Computed properties of TaZr4W5 (P4/mmm)

TaZr4W5 was derived from TaNb4W5 (P4/mmm) by replacing Nb by Zr.

Method
r2SCAN: meta-GGA DFT (our DFT code), gave the structure
HSE06: hybrid DFT (our DFT code), relaxed for itself
PBEsol: plane-wave DFT (our DFT code), relaxed for itself

Computing times, on virtual CPUs of a shared AMD EPYC server
Method | k-points | One run
r2SCAN (our DFT code) | 10×10×2 | 63 s on 1 CPU
r2SCAN (VASP) | 10×10×2 | not given
PBEsol (our DFT code) | 10×10×2 | 41 s on 1 CPU
LAK (VASP) | 10×10×2 | not given
HSE06 (our DFT code) | 10×10×2 | 91 s on 6 CPUs
One run is the wall time to compute the 10-atom cell from scratch, at fixed geometry with those k-points, plus any analysis of its bands, orbitals and charges, which differs between methods.

HSE06 tends to make a metal's bands too wide and its moments too large, so a GGA is often nearer to measurement. The density of states is a broadened average over interpolated bands, and can be 20% or more from the value at the Fermi level itself.

Structure
The crystal is tetragonal (P4/mmm). Its primitive cell in fractional coordinates:
a, b, c = 3.298, 3.298, 16.857 Å; α, β, γ = 90°, 90°, 90°
Zr 0 0 0.1963
Zr 0 0 0.8037
Zr 0 0 0.3983
Zr 0 0 0.6017
Ta 0 0 0
W 0.5 0.5 0.5
W 0.5 0.5 0.0918
W 0.5 0.5 0.9082
W 0.5 0.5 0.2971
W 0.5 0.5 0.7029

Properties
Property | Method and value
Formation energy (eV/atom) | r2SCAN gives 0.231, HSE06 gives 0.299, PBEsol gives 0.177
Volume per atom (Å³) | r2SCAN gives 18.33, HSE06 gives 18.23, PBEsol gives 17.86
Bulk modulus (GPa) | r2SCAN gives 179, HSE06 gives 182, PBEsol gives 188
Density of states at E_F (states/eV per atom) | r2SCAN gives 1.35, HSE06 gives 1.14, PBEsol gives 1.38
Shear modulus (GPa) | r2SCAN gives 42, HSE06 gives 43, PBEsol gives 46
Debye temperature from elasticity (K) | r2SCAN gives 227, HSE06 gives 229, PBEsol gives 237

It has no band gap in r2SCAN, and the states at the Fermi level are mainly W d and Zr d. It has none in HSE06 either.

Stability
At 0 K, PBEsol finds no imaginary vibration at the zone centre, though the machine-learned potential PET-MAD-S 1.6 finds it unstable, with imaginary vibration in a supercell of 40 atoms (down to 65i cm⁻¹). In r2SCAN it is unstable against its elements.